Crystal record: Ba2MnZnO4 (P4/mmm)

Ba2MnZnO4 was derived from Ba2MnHgO4 (P4/mmm; itself made from HgBa2CuO4 by substitution) by replacing Hg by Zn.

The geometry is from PBEsol (VASP, 520 eV cutoff) under symmetry constraints. Values from the machine-learned potential SevenNet-l3i5 follow a separate relaxation.

Computing times, on virtual CPUs of a shared server
Method | k-points | One run
PBEsol (VASP) | 6×6×4 | 2.3 min on 12 CPUs
SevenNet-l3i5 | n/a | under 1 s on 1 CPU
One run is the wall time to compute the 16-atom cell from scratch, at fixed geometry with those k-points, plus any analysis of its bands, orbitals and charges, which differs between methods.

An atom moved by 0.8 Å as the cell relaxed, so its bonds may not be those that it was built with. PBEsol often misses the gap of magnetic compounds like this one. The formation energy's elemental references include antiferromagnetic fcc Mn. The density of states is a broadened average over interpolated bands, and can be 20% or more from the value at the Fermi level itself. Bulk Ba2MnZnO4 was computed with one antiparallel order, which can lower its symmetry. At its relaxed geometry under PBEsol, the parallel order ends about 60 meV per magnetic atom lower, so the moment, gap and stability given are not the ground state's.

data_Ba2MnZnO4
_symmetry_space_group_name_H-M 'P4/mmm'
_symmetry_Int_Tables_number 123
_cell_length_a 3.85
_cell_length_b 3.85
_cell_length_c 8.909
_cell_angle_alpha 90
_cell_angle_beta 90
_cell_angle_gamma 90
loop_
_atom_site_label
_atom_site_fract_x
_atom_site_fract_y
_atom_site_fract_z
O1 0 0 0.2068
O2 0 0.5 0.5
Mn1 0 0 0.5
Ba1 0.5 0.5 0.2758
Zn1 0 0 0

At 0 K, SevenNet-l3i5 finds it unstable, with imaginary vibration at the zone centre (down to 411i cm⁻¹).

Property | Method and value
Formation energy (eV/atom) | PBEsol gives −2.001
Volume per atom (Å³) | PBEsol gives 16.51, SevenNet-l3i5 gives 18.25
Density of states within 0.4 eV of E_F (states/eV per atom) | PBEsol gives 0.34

It has no band gap in PBEsol, and the states at the Fermi level are mainly Mn d and O p.